Relaxed structures: AuTe2Cl

Hydrostatic pressure was applied to AuTe2Cl. The atoms and the lattice relaxed at each pressure.

AuTe2Cl (Cmcm), unstable to distortion according to a learned potential, relaxed in r2SCAN (GPAW):
{"group": "Cmcm", "cell": {"a": 4.065, "b": 12.191, "c": 8.85}, "sites": [["Au", "4c", 0, 0.085, 0.75], ["Cl", "4c", 0, 0.1668, 0.25], ["Te", "8f", 0, 0.3924, 0.052]]}

AuTe2Cl (Cmcm), unstable to distortion according to a learned potential, relaxed in PBEsol (SIESTA):
{"group": "Cmcm", "cell": {"a": 4.115, "b": 11.809, "c": 8.628}, "sites": [["Au", "4c", 0, 0.0933, 0.75], ["Cl", "4c", 0, 0.159, 0.25], ["Te", "8f", 0, 0.3852, 0.0442]]}

AuTe2Cl (Cmcm), at 0.5 GPa, relaxed in PBE (VASP):
{"group": "Cmcm", "cell": {"a": 4.106, "b": 12.383, "c": 8.751}, "sites": [["Au", "4c", 0, 0.0866, 0.75], ["Cl", "4c", 0, 0.1702, 0.25], ["Te", "8f", 0, 0.3921, 0.0497]]}

AuTe2Cl (Cmcm), at 0.5 GPa, relaxed in PBEsol (SIESTA):
{"group": "Cmcm", "cell": {"a": 4.106, "b": 11.74, "c": 8.597}, "sites": [["Au", "4c", 0, 0.0943, 0.75], ["Cl", "4c", 0, 0.1578, 0.25], ["Te", "8f", 0, 0.3845, 0.0435]]}

AuTe2Cl (Cmcm), at 1 GPa, relaxed in PBE (VASP):
{"group": "Cmcm", "cell": {"a": 4.097, "b": 12.251, "c": 8.725}, "sites": [["Au", "4c", 0, 0.0876, 0.75], ["Cl", "4c", 0, 0.168, 0.25], ["Te", "8f", 0, 0.3909, 0.0492]]}

AuTe2Cl (Cmcm), at 1 GPa, relaxed in PBEsol (SIESTA):
{"group": "Cmcm", "cell": {"a": 4.097, "b": 11.675, "c": 8.566}, "sites": [["Au", "4c", 0, 0.0953, 0.75], ["Cl", "4c", 0, 0.1567, 0.25], ["Te", "8f", 0, 0.3837, 0.0428]]}

AuTe2Cl (Cmcm), at 1.5 GPa, relaxed in PBE (VASP):
{"group": "Cmcm", "cell": {"a": 4.089, "b": 12.135, "c": 8.699}, "sites": [["Au", "4c", 0, 0.0887, 0.75], ["Cl", "4c", 0, 0.1661, 0.25], ["Te", "8f", 0, 0.3898, 0.0486]]}

AuTe2Cl (Cmcm), at 1.5 GPa, relaxed in PBEsol (SIESTA):
{"group": "Cmcm", "cell": {"a": 4.089, "b": 11.6, "c": 8.542}, "sites": [["Au", "4c", 0, 0.0965, 0.75], ["Cl", "4c", 0, 0.1554, 0.25], ["Te", "8f", 0, 0.3829, 0.0422]]}

AuTe2Cl (Cmcm), at 2 GPa, relaxed in PBE (VASP):
{"group": "Cmcm", "cell": {"a": 4.08, "b": 12.032, "c": 8.673}, "sites": [["Au", "4c", 0, 0.0897, 0.75], ["Cl", "4c", 0, 0.1643, 0.25], ["Te", "8f", 0, 0.3888, 0.048]]}

AuTe2Cl (Cmcm), at 2 GPa, relaxed in r2SCAN (GPAW):
{"group": "Cmcm", "cell": {"a": 4.036, "b": 11.863, "c": 8.726}, "sites": [["Au", "4c", 0, 0.0891, 0.75], ["Cl", "4c", 0, 0.1619, 0.25], ["Te", "8f", 0, 0.389, 0.0494]]}

AuTe2Cl (Cmcm), at 2 GPa, relaxed in PBEsol (SIESTA):
{"group": "Cmcm", "cell": {"a": 4.083, "b": 11.551, "c": 8.508}, "sites": [["Au", "4c", 0, 0.0973, 0.75], ["Cl", "4c", 0, 0.1546, 0.25], ["Te", "8f", 0, 0.3823, 0.0415]]}
